Relaxed structures: Au4Cu

In Au4Cu, one Au atom in 20 (next to 8 Au and 4 Cu) was replaced by Pd, In or Pt. All runs used one cell of 25 atoms, in which the atoms and the lattice relaxed.

Pd substituting for Au (next to 8 Au and 4 Cu) in Au4Cu (I4/mmm), 1 in 20, relaxed in r2SCAN:
{"group": "I4", "cell": {"a": 6.432, "c": 19.593}, "sites": [["Au", "2a", 0, 0, 0.2038], ["Au", "2a", 0, 0, 0.596], ["Au", "2a", 0, 0, 0.8122], ["Au", "8c", 0.0991, 0.7015, 0.0954], ["Au", "8c", 0.0994, 0.6998, 0.7031], ["Au", "8c", 0.0998, 0.6998, 0.3121], ["Au", "8c", 0.1035, 0.6992, 0.4881], ["Cu", "2a", 0, 0, 0.4005], ["Cu", "8c", 0.0989, 0.7025, 0.9008], ["Pd", "2a", 0, 0, 0.9893]]}

Pd substituting for Au (next to 8 Au and 4 Cu) in Au4Cu (I4/mmm), 1 in 20, relaxed in PBEsol:
{"group": "I4", "cell": {"a": 6.374, "c": 19.417}, "sites": [["Au", "2a", 0, 0, 0.2035], ["Au", "2a", 0, 0, 0.5961], ["Au", "2a", 0, 0, 0.8112], ["Au", "8c", 0.0992, 0.7012, 0.0957], ["Au", "8c", 0.0996, 0.6998, 0.3114], ["Au", "8c", 0.0998, 0.6998, 0.703], ["Au", "8c", 0.103, 0.6991, 0.4888], ["Cu", "2a", 0, 0, 0.4005], ["Cu", "8c", 0.0989, 0.7028, 0.9008], ["Pd", "2a", 0, 0, 0.99]]}

In substituting for Au (next to 8 Au and 4 Cu) in Au4Cu (I4/mmm), 1 in 20, relaxed in r2SCAN:
{"group": "I4", "cell": {"a": 6.477, "c": 19.655}, "sites": [["Au", "2a", 0, 0, 0.2037], ["Au", "2a", 0, 0, 0.5963], ["Au", "2a", 0, 0, 0.8129], ["Au", "8c", 0.0994, 0.7007, 0.704], ["Au", "8c", 0.1013, 0.6983, 0.0976], ["Au", "8c", 0.1014, 0.7008, 0.311], ["Au", "8c", 0.1024, 0.6999, 0.4875], ["Cu", "2a", 0, 0, 0.3992], ["Cu", "8c", 0.1006, 0.6963, 0.8988], ["In", "2a", 0, 0, 0.9926]]}

In substituting for Au (next to 8 Au and 4 Cu) in Au4Cu (I4/mmm), 1 in 20, relaxed in PBEsol:
{"group": "I4", "cell": {"a": 6.428, "c": 19.417}, "sites": [["Au", "2a", 0, 0, 0.2033], ["Au", "2a", 0, 0, 0.5967], ["Au", "2a", 0, 0, 0.812], ["Au", "8c", 0.0997, 0.7007, 0.704], ["Au", "8c", 0.1011, 0.7, 0.4884], ["Au", "8c", 0.1011, 0.7008, 0.3104], ["Au", "8c", 0.1012, 0.6983, 0.0977], ["Cu", "2a", 0, 0, 0.3993], ["Cu", "8c", 0.1009, 0.6962, 0.8988], ["In", "2a", 0, 0, 0.9921]]}

Pt substituting for Au (next to 8 Au and 4 Cu) in Au4Cu (I4/mmm), 1 in 20, relaxed in r2SCAN:
{"group": "I4", "cell": {"a": 6.425, "c": 19.652}, "sites": [["Au", "2a", 0, 0, 0.2044], ["Au", "2a", 0, 0, 0.5958], ["Au", "2a", 0, 0, 0.81], ["Au", "8c", 0.0983, 0.6993, 0.3124], ["Au", "8c", 0.0987, 0.7011, 0.0957], ["Au", "8c", 0.0997, 0.6994, 0.7029], ["Au", "8c", 0.1036, 0.6999, 0.4881], ["Cu", "2a", 0, 0, 0.4005], ["Cu", "8c", 0.0979, 0.7058, 0.9009], ["Pt", "2a", 0, 0, 0.9891]]}

Pt substituting for Au (next to 8 Au and 4 Cu) in Au4Cu (I4/mmm), 1 in 20, relaxed in PBEsol:
{"group": "I4", "cell": {"a": 6.37, "c": 19.462}, "sites": [["Au", "2a", 0, 0, 0.204], ["Au", "2a", 0, 0, 0.5961], ["Au", "2a", 0, 0, 0.8099], ["Au", "8c", 0.0988, 0.6995, 0.3116], ["Au", "8c", 0.099, 0.7009, 0.0959], ["Au", "8c", 0.0998, 0.6996, 0.7029], ["Au", "8c", 0.1032, 0.6999, 0.4888], ["Cu", "2a", 0, 0, 0.4004], ["Cu", "8c", 0.0983, 0.7046, 0.9008], ["Pt", "2a", 0, 0, 0.9895]]}
